Relaxed structures: HfGeO4

The amount of Al in HfGeO4 was varied, by putting it in place of one Ge atom in cells of 48 and 24 atoms. In each cell the atoms and the lattice relaxed.

HfGeO4 (I41/a), relaxed in TPSS (VASP) (doubtful: differences from other cells or methods may come from unequal k-meshes, smearings or other settings):
{"group": "I4_1/a", "origin": 2, "cell": {"a": 4.893, "c": 10.516}, "sites": [["Ge", "4b", 0, 0.25, 0.625], ["Hf", "4a", 0, 0.25, 0.125], ["O", "16f", 0.1771, 0.02, 0.2909]]}

Al substituting for Ge in HfGeO4 (I41/a), 12.5% Al, spin-polarized, relaxed in PBE (VASP):
{"group": "I-4", "cell": {"a": 6.916, "c": 21.149}, "sites": [["Al", "2a", 0, 0, 0], ["Ge", "2b", 0, 0, 0.5], ["Ge", "2c", 0, 0.5, 0.25], ["Ge", "2d", 0, 0.5, 0.75], ["Ge", "8g", 0.2477, 0.2517, 0.1255], ["Hf", "4e", 0, 0, 0.2505], ["Hf", "4f", 0, 0.5, 0.5017], ["Hf", "8g", 0.2463, 0.2507, 0.8759], ["O", "8g", 0.0262, 0.7972, 0.334], ["O", "8g", 0.0276, 0.2981, 0.0837], ["O", "8g", 0.0288, 0.798, 0.8337], ["O", "8g", 0.0315, 0.2957, 0.5841], ["O", "8g", 0.0468, 0.7225, 0.2089], ["O", "8g", 0.0471, 0.7216, 0.7087], ["O", "8g", 0.0486, 0.2219, 0.459], ["O", "8g", 0.0514, 0.2241, 0.9588]]}

Al substituting for Ge in HfGeO4 (I41/a), 25% Al, spin-polarized, relaxed in PBE (VASP):
24
Lattice="-2.4474 -5.2735 -2.4465 2.4474 -5.2735 2.4465 -4.8943 0 4.8925" pbc="T T T"
Al 0 -10.538 0
Hf 0 -5.237 0
O -1.156 -3.503 0.838
O -4.037 -7.046 1.148
O 0.847 -7.032 1.127
O -1.594 -6.146 1.123
O -0.846 -0.871 1.341
O -1.331 -8.785 1.585
O -3.766 -4.408 1.601
O 1.102 -4.396 1.597
Ge -0.018 -7.91 2.425
Ge -2.447 -5.284 2.446
Hf -0.01 -2.635 2.412
Hf -2.447 -0.038 2.446
Ge -4.876 -7.91 2.467
Hf -4.885 -2.635 2.481
O -3.564 -8.785 3.307
O -5.996 -4.396 3.296
O -1.128 -4.408 3.291
O -4.049 -0.871 3.552
O -0.857 -7.046 3.745
O -5.741 -7.032 3.765
O -3.3 -6.146 3.769
O -3.738 -3.503 4.055

Al substituting for Ge in HfGeO4 (I41/a), 25% Al, spin-polarized, relaxed in TPSS (VASP) (doubtful: differences from other cells or methods may come from unequal k-meshes, smearings or other settings):
24
Lattice="-2.4468 -5.2369 -2.4455 2.4468 -5.2369 2.4455 -4.8948 0 4.8921" pbc="T T T"
Al 0 -10.467 0
Hf 0 -5.203 0
O -1.154 -3.5 0.849
O -4.023 -6.974 1.145
O 0.854 -6.967 1.121
O -1.581 -6.125 1.122
O -0.852 -0.878 1.326
O -1.341 -8.743 1.579
O -3.766 -4.355 1.59
O 1.115 -4.353 1.591
Ge -0.021 -7.855 2.426
Ge -2.447 -5.249 2.446
Hf -0.01 -2.617 2.412
Hf -2.447 -0.035 2.446
Ge -4.874 -7.855 2.466
Hf -4.885 -2.617 2.481
O -3.554 -8.743 3.313
O -6.01 -4.353 3.301
O -1.128 -4.355 3.302
O -4.043 -0.878 3.566
O -0.871 -6.974 3.748
O -5.748 -6.967 3.771
O -3.313 -6.125 3.771
O -3.74 -3.5 4.043
